Relaxed structures: GeSe

Biaxial strain was applied to GeSe in the (001) plane. Positive strain is tensile. The atoms and the rest of the lattice relaxed, so that the only stress is the imposed one.

GeSe (Pnma), relaxed in r2SCAN+rVV10 (VASP):
{"group": "Pnma", "cell": {"a": 11.002, "b": 3.804, "c": 4.533}, "sites": [["Ge", "4c", 0.1252, 0.25, 0.115], ["Se", "4c", 0.1482, 0.75, 0.4894]]}

GeSe (Pnma), -3% biaxial strain in the (001) plane, relaxed in r2SCAN+rVV10 (VASP):
{"group": "Pnma", "cell": {"a": 10.676, "b": 3.691, "c": 4.71}, "sites": [["Ge", "4c", 0.1193, 0.25, 0.1232], ["Se", "4c", 0.1484, 0.75, 0.486]]}

GeSe (Pnma), -3% biaxial strain in the (001) plane, relaxed in rev-vdW-DF2 (VASP):
{"group": "Pnma", "cell": {"a": 10.747, "b": 3.781, "c": 4.563}, "sites": [["Ge", "4c", 0.1179, 0.25, 0.1207], ["Se", "4c", 0.1463, 0.75, 0.4994]]}

GeSe (Pnma), -1.5% biaxial strain in the (001) plane, relaxed in r2SCAN+rVV10 (VASP):
{"group": "Pnma", "cell": {"a": 10.841, "b": 3.748, "c": 4.619}, "sites": [["Ge", "4c", 0.1223, 0.25, 0.1157], ["Se", "4c", 0.1483, 0.75, 0.4846]]}

GeSe (Pnma), -1.5% biaxial strain in the (001) plane, relaxed in rev-vdW-DF2 (VASP):
{"group": "Pnma", "cell": {"a": 10.913, "b": 3.84, "c": 4.46}, "sites": [["Ge", "4c", 0.1216, 0.25, 0.1145], ["Se", "4c", 0.1457, 0.75, 0.5017]]}

GeSe (Pnma), +1.5% biaxial strain in the (001) plane, relaxed in r2SCAN+rVV10 (VASP):
{"group": "Pnma", "cell": {"a": 11.171, "b": 3.863, "c": 4.452}, "sites": [["Ge", "4c", 0.1282, 0.25, 0.1103], ["Se", "4c", 0.1483, 0.75, 0.4903]]}

GeSe (Pnma), +1.5% biaxial strain in the (001) plane, relaxed in rev-vdW-DF2 (VASP):
{"group": "Pnma", "cell": {"a": 11.246, "b": 3.957, "c": 4.28}, "sites": [["Ge", "4c", 0.1306, 0.25, 0.1066], ["Se", "4c", 0.1433, 0.75, 0.5115]]}

GeSe (Pnma), +3% biaxial strain in the (001) plane, relaxed in r2SCAN+rVV10 (VASP):
{"group": "Pnma", "cell": {"a": 11.336, "b": 3.92, "c": 4.37}, "sites": [["Ge", "4c", 0.1314, 0.25, 0.108], ["Se", "4c", 0.1481, 0.75, 0.4943]]}

GeSe (Pnma), +3% biaxial strain in the (001) plane, relaxed in rev-vdW-DF2 (VASP):
{"group": "Pnma", "cell": {"a": 11.412, "b": 4.015, "c": 4.202}, "sites": [["Ge", "4c", 0.1347, 0.25, 0.1093], ["Se", "4c", 0.1421, 0.75, 0.5221]]}

GeSe (Pnma), +3% biaxial strain in the (001) plane, other dimensions held, relaxed in r2SCAN+rVV10 (VASP):
{"group": "Pnma", "cell": {"a": 11.336, "b": 3.92, "c": 4.534}, "sites": [["Ge", "4c", 0.1309, 0.25, 0.1153], ["Se", "4c", 0.1498, 0.75, 0.4875]]}

GeSe (Pnma), +3% biaxial strain in the (001) plane, other dimensions held, relaxed in rev-vdW-DF2 (VASP):
{"group": "Pnma", "cell": {"a": 11.412, "b": 4.015, "c": 4.371}, "sites": [["Ge", "4c", 0.133, 0.25, 0.115], ["Se", "4c", 0.1449, 0.75, 0.5095]]}
